Relaxed structures: RhCo

The outermost plane of Co on both faces of a (110) film of RhCo was replaced by Al, Ni or Nb. The film has 10 atoms in its cell. They relaxed, at the in-plane lattice that an earlier step gave it.

A (110) film of RhCo, about 9 Å thick ({100} on the underlying cubic axes), spin-polarized, relaxed in PBEsol:
10
Lattice="3.5454 0 0 0 3.6792 0 0 0 20.3585" pbc="T T F"
Rh 1.773 0 6.463
Co 0 1.84 6.616
Co 0 0 8.29
Rh 1.773 1.84 8.334
Rh 1.773 0 10.179
Co 0 1.84 10.179
Rh 1.773 1.84 12.025
Co 0 0 12.069
Co 0 1.84 13.742
Rh 1.773 0 13.896

A (110) film of RhCo, about 9 Å thick ({100} on the underlying cubic axes), with Al for the outermost Co, spin-polarized, relaxed in PBEsol:
10
Lattice="3.5454 0 0 0 3.6792 0 0 0 20.4334" pbc="T T F"
Rh 1.773 0 6.454
Al 0 1.84 6.474
Co 0 0 8.407
Rh 1.773 1.84 8.376
Rh 1.773 0 10.217
Co 0 1.84 10.217
Co 0 0 12.027
Rh 1.773 1.84 12.058
Rh 1.773 0 13.979
Al 0 1.84 13.959

A (110) film of RhCo, about 9 Å thick ({100} on the underlying cubic axes), with Ni for the outermost Co, spin-polarized, relaxed in PBEsol:
10
Lattice="3.5454 0 0 0 3.6792 0 0 0 20.4334" pbc="T T F"
Rh 1.773 0 6.533
Ni 0 1.84 6.657
Co 0 0 8.341
Rh 1.773 1.84 8.381
Rh 1.773 0 10.217
Co 0 1.84 10.217
Co 0 0 12.092
Rh 1.773 1.84 12.052
Ni 0 1.84 13.776
Rh 1.773 0 13.9

A (110) film of RhCo, about 9 Å thick ({100} on the underlying cubic axes), with Nb for the outermost Co, spin-polarized, relaxed in PBEsol:
10
Lattice="3.5454 0 0 0 3.6792 0 0 0 20.4334" pbc="T T F"
Rh 1.773 0 6.391
Nb 0 1.84 6.418
Rh 1.773 1.84 8.343
Co 0 0 8.374
Rh 1.773 0 10.217
Co 0 1.84 10.217
Co 0 0 12.06
Rh 1.773 1.84 12.09
Rh 1.773 0 14.042
Nb 0 1.84 14.016
